Relaxed structures: Zn2SeS

Superlattices of Zn2SeS and Zn2TeS were built with (100) interfaces. Each has n planes of Se and then n of Te, and n was varied. Indices refer to the conventional cell of the ordered crystal (Cm). On the hexagonal axes of the simpler crystal in which Se and S aren't told apart, (100) is of the type {0001}. Each stands free: its atoms and lattice relaxed, so the two kinds of layer share one in-plane lattice. The two pure crystals are given unstrained, in the same structure.

Zn2SeS (Cm), relaxed in LDA (CP2K):
{"group": "Cm", "cell": {"a": 14.283, "b": 3.845, "c": 6.657, "beta": 117.74}, "sites": [["S", "2a", 0.1896, 0, 0.5226], ["S", "2a", 0.4349, 0.5, 0.6002], ["Se", "2a", 0.1847, 0.5, 0.018], ["Se", "2a", 0.4395, 0, 0.1081], ["Zn", "2a", 0.006, 0, 0.3502], ["Zn", "2a", 0.2497, 0, 0.9084], ["Zn", "2a", 0.2511, 0.5, 0.425], ["Zn", "2a", 0.4945, 0, 0.8174]]}

Zn4TeSeS2 (Cm), 1 + 1 superlattice, relaxed in r2SCAN (VASP):
{"group": "Cm", "cell": {"a": 14.779, "b": 3.993, "c": 6.885, "beta": 117.74}, "sites": [["S", "2a", 0.0684, 0, 0.4014], ["S", "2a", 0.3106, 0.5, 0.4771], ["Se", "2a", 0.0562, 0.5, 0.885], ["Te", "2a", 0.3158, 0, 0.9858], ["Zn", "2a", 0.0136, 0.5, 0.1919], ["Zn", "2a", 0.242, 0.5, 0.097], ["Zn", "2a", 0.2491, 0, 0.5647], ["Zn", "2a", 0.4943, 0.5, 0.6471]]}

Zn4TeSeS2 (Cm), 1 + 1 superlattice, relaxed in PBEsol (VASP):
{"group": "Cm", "cell": {"a": 14.685, "b": 3.968, "c": 6.846, "beta": 117.71}, "sites": [["S", "2a", 0.0686, 0, 0.4019], ["S", "2a", 0.3109, 0.5, 0.4771], ["Se", "2a", 0.0557, 0.5, 0.8849], ["Te", "2a", 0.3157, 0, 0.9854], ["Zn", "2a", 0.0135, 0.5, 0.1927], ["Zn", "2a", 0.2416, 0.5, 0.0968], ["Zn", "2a", 0.2495, 0, 0.5645], ["Zn", "2a", 0.4944, 0.5, 0.6466]]}

Zn4TeSeS2 (Cm), 1 + 1 superlattice, relaxed in LDA (CP2K):
{"group": "Cm", "cell": {"a": 14.565, "b": 3.932, "c": 6.782, "beta": 117.67}, "sites": [["S", "2a", 0.189, 0, 0.5223], ["S", "2a", 0.4313, 0.5, 0.5982], ["Se", "2a", 0.4442, 0, 0.1155], ["Te", "2a", 0.1842, 0.5, 0.0142], ["Zn", "2a", 0.0058, 0, 0.354], ["Zn", "2a", 0.2507, 0.5, 0.4359], ["Zn", "2a", 0.2585, 0, 0.9025], ["Zn", "2a", 0.4863, 0, 0.8074]]}

Zn4TeSeS2 (Pm), 2 + 2 superlattice, relaxed in r2SCAN (VASP):
{"group": "Pm", "cell": {"a": 6.879, "b": 3.996, "c": 13.075, "beta": 90.03}, "sites": [["S", "1a", 0.3312, 0, 0.8128], ["S", "1a", 0.6683, 0, 0.0623], ["S", "1b", 0.1629, 0.5, 0.5711], ["S", "1b", 0.8335, 0.5, 0.3043], ["Se", "1b", 0.1698, 0.5, 0.0543], ["Se", "1b", 0.833, 0.5, 0.8196], ["Te", "1a", 0.3294, 0, 0.3148], ["Te", "1a", 0.6732, 0, 0.5631], ["Zn", "1a", 0.3089, 0, 0.5139], ["Zn", "1a", 0.3448, 0, 0.9947], ["Zn", "1a", 0.6593, 0, 0.7618], ["Zn", "1a", 0.6835, 0, 0.2437], ["Zn", "1b", 0.1465, 0.5, 0.2392], ["Zn", "1b", 0.172, 0.5, 0.7534], ["Zn", "1b", 0.8245, 0.5, 0.0054], ["Zn", "1b", 0.8593, 0.5, 0.4857]]}

Zn4TeSeS2 (Pm), 2 + 2 superlattice, relaxed in PBEsol (VASP):
{"group": "Pm", "cell": {"a": 6.842, "b": 3.968, "c": 13.003, "beta": 90.09}, "sites": [["S", "1a", 0.3312, 0, 0.8123], ["S", "1a", 0.6678, 0, 0.0626], ["S", "1b", 0.1621, 0.5, 0.5711], ["S", "1b", 0.834, 0.5, 0.3042], ["Se", "1b", 0.17, 0.5, 0.0539], ["Se", "1b", 0.8332, 0.5, 0.8199], ["Te", "1a", 0.3303, 0, 0.3152], ["Te", "1a", 0.6731, 0, 0.5631], ["Zn", "1a", 0.3086, 0, 0.5142], ["Zn", "1a", 0.3456, 0, 0.994], ["Zn", "1a", 0.6596, 0, 0.7617], ["Zn", "1a", 0.6838, 0, 0.244], ["Zn", "1b", 0.147, 0.5, 0.239], ["Zn", "1b", 0.1714, 0.5, 0.7533], ["Zn", "1b", 0.8235, 0.5, 0.0062], ["Zn", "1b", 0.859, 0.5, 0.4852]]}

Zn4TeSeS2 (Pm), 2 + 2 superlattice, relaxed in LDA (CP2K):
{"group": "Pm", "cell": {"a": 6.778, "b": 3.932, "c": 12.899, "beta": 90.07}, "sites": [["S", "1a", 0.3313, 0, 0.8124], ["S", "1a", 0.6683, 0, 0.0627], ["S", "1b", 0.1619, 0.5, 0.5713], ["S", "1b", 0.8334, 0.5, 0.3043], ["Se", "1b", 0.1706, 0.5, 0.0538], ["Se", "1b", 0.8334, 0.5, 0.8201], ["Te", "1a", 0.3295, 0, 0.3152], ["Te", "1a", 0.6729, 0, 0.5632], ["Zn", "1a", 0.308, 0, 0.5141], ["Zn", "1a", 0.3464, 0, 0.9939], ["Zn", "1a", 0.6598, 0, 0.7619], ["Zn", "1a", 0.6837, 0, 0.2439], ["Zn", "1b", 0.1459, 0.5, 0.2386], ["Zn", "1b", 0.1715, 0.5, 0.7533], ["Zn", "1b", 0.8242, 0.5, 0.0062], ["Zn", "1b", 0.8594, 0.5, 0.485]]}

Zn2TeS (Cm), relaxed in r2SCAN (VASP):
{"group": "Cm", "cell": {"a": 15.078, "b": 4.076, "c": 7.011, "beta": 117.67}, "sites": [["S", "2a", 0.0678, 0, 0.4011], ["S", "2a", 0.3071, 0.5, 0.4766], ["Te", "2a", 0.0579, 0.5, 0.8829], ["Te", "2a", 0.3186, 0, 0.9892], ["Zn", "2a", 0.0132, 0.5, 0.2008], ["Zn", "2a", 0.2471, 0, 0.5662], ["Zn", "2a", 0.2516, 0.5, 0.1066], ["Zn", "2a", 0.4867, 0.5, 0.6266]]}

Zn2TeS (Cm), relaxed in PBEsol (VASP):
{"group": "Cm", "cell": {"a": 14.965, "b": 4.048, "c": 6.967, "beta": 117.61}, "sites": [["S", "2a", 0.193, 0, 0.5238], ["S", "2a", 0.4319, 0.5, 0.5982], ["Te", "2a", 0.1812, 0.5, 0.0111], ["Te", "2a", 0.4427, 0, 0.1175], ["Zn", "2a", 0.0136, 0, 0.3745], ["Zn", "2a", 0.249, 0, 0.8941], ["Zn", "2a", 0.2523, 0.5, 0.4334], ["Zn", "2a", 0.4863, 0, 0.7974]]}

Zn2TeS (Cm), relaxed in LDA (CP2K):
{"group": "Cm", "cell": {"a": 14.848, "b": 4.014, "c": 6.904, "beta": 117.61}, "sites": [["S", "2a", 0.0683, 0, 0.4021], ["S", "2a", 0.307, 0.5, 0.4764], ["Te", "2a", 0.0572, 0.5, 0.8823], ["Te", "2a", 0.3191, 0, 0.9893], ["Zn", "2a", 0.0139, 0.5, 0.2033], ["Zn", "2a", 0.2476, 0, 0.5662], ["Zn", "2a", 0.251, 0.5, 0.106], ["Zn", "2a", 0.486, 0.5, 0.6244]]}
